Relaxed structures: BC2N

Biaxial strain was applied to BC2N in the (100) plane. Positive strain is tensile. The atoms and the rest of the lattice relaxed, so that the only stress is the imposed one.

BC2N (Pmm2), -0.75% biaxial strain in the (100) plane, relaxed in PBE (VASP):
{"group": "Pmm2", "cell": {"a": 2.541, "b": 2.547, "c": 3.617}, "sites": [["B", "1b", 0, 0.5, 0.1238], ["C", "1a", 0, 0, 0.8656], ["C", "1c", 0.5, 0, 0.6317], ["N", "1d", 0.5, 0.5, 0.3799]]}

BC2N (Pmm2), -1.5% biaxial strain in the (100) plane, relaxed in PBE (VASP):
{"group": "Pmm2", "cell": {"a": 2.528, "b": 2.545, "c": 3.59}, "sites": [["B", "1c", 0.5, 0, 0.8758], ["C", "1a", 0, 0, 0.1345], ["C", "1b", 0, 0.5, 0.3686], ["N", "1d", 0.5, 0.5, 0.6202]]}

BC2N (Pmm2), -2.25% biaxial strain in the (100) plane, relaxed in PBE (VASP):
{"group": "Pmm2", "cell": {"a": 2.509, "b": 2.549, "c": 3.563}, "sites": [["B", "1c", 0.5, 0, 0.8753], ["C", "1a", 0, 0, 0.1346], ["C", "1b", 0, 0.5, 0.3688], ["N", "1d", 0.5, 0.5, 0.6203]]}

BC2N (Pmm2), -2.25% biaxial strain in the (100) plane, other dimensions held, relaxed in PBE (VASP):
{"group": "Pmm2", "cell": {"a": 2.509, "b": 2.538, "c": 3.563}, "sites": [["B", "1c", 0.5, 0, 0.8754], ["C", "1a", 0, 0, 0.1345], ["C", "1b", 0, 0.5, 0.3688], ["N", "1d", 0.5, 0.5, 0.6202]]}
